Crystal record: Ta2PdNiSi4 (Pm)

Ta2PdNiSi4 was modelled from Hf2PdNiSi4 (Pm; itself made from NiSi by substitution) by replacing Hf by Ta.

Method
VASP relaxed the cell in r2SCAN, with PBE PAW potentials (Si, Ni, Pd, Ta_pv), a 450 eV cutoff, Gaussian smearing of 0.1 eV. A copy was also relaxed with PBEsol (VASP) and the machine-learned potential PET-OMat-S.

Computing times, on virtual CPUs of a shared Intel Xeon server
Method | k-points | One run
r2SCAN (VASP) | 6×12×5 | 2.6 min on 6 CPUs
PBEsol (VASP) | 6×12×5 | 3.6 min on 1 CPU
LAK (VASP) | 6×12×5 | 11 min on 2 CPUs
SCAN+rVV10 (VASP) | 6×12×5 | 3.1 min on 16 CPUs
HSE06 (VASP) | 6×12×6 | 41 min on 16 CPUs
PET-OMat-S | n/a | under 1 s on 1 CPU
One run is the wall time to compute the 8-atom cell from scratch, at fixed geometry with those k-points, plus any analysis of its bands, orbitals and charges, which differs between methods. HSE06 (VASP) takes its exact exchange from every second k-point along each axis.

The properties listed below are for a state with no moment on Ni. Optical values are for the mean permittivity over polarisations, from direct transitions, broadened by 0.1 eV or more, and lack excitons, local fields and phonons. They have a k-mesh of their own (10×18×8), which can leave them a few per cent off. Free electrons have Gaussian fillings of 0.2 eV here, and an assumed damping of 0.1 eV. In tests on known metals, the reflectance of orange or red light was typically 5 points off, but up to 30 in coloured ones such as copper and gold.

Structure
{"space_group": "Pm (No. 6)", "abc_angstrom": [5.946, 2.957, 6.645], "angles": [90, 90.74, 90], "sites": [["Si", "1b", 0.8308, 0.5, 0.4713], ["Si", "1a", 0.1602, 0, 0.5858], ["Si", "1b", 0.3247, 0.5, 0.0113], ["Si", "1a", 0.6897, 0, 0.9342], ["Ni", "1b", 0.989, 0.5, 0.8184], ["Pd", "1b", 0.4975, 0.5, 0.6813], ["Ta", "1a", 0.4909, 0, 0.3018], ["Ta", "1a", 0.0172, 0, 0.1959]]}

Properties
Property | r2SCAN | PBEsol | PET-OMat-S
Formation energy (eV/atom) | −0.315 | −0.414 | −0.345
Volume per atom (Å³) | 14.60 | 14.39 | 14.82
Reflectance at 589 nm (%) | 50.8 | 52.8 | n/a
Refractive index at 589 nm | 3.66 | 3.75 | n/a

It has no band gap in r2SCAN, and the states at the Fermi level are mainly Ta d and Ni d. It has none in HSE06 either.

Stability
At 0 K, PET-OMat-S finds no imaginary vibration in a supercell of 16 atoms.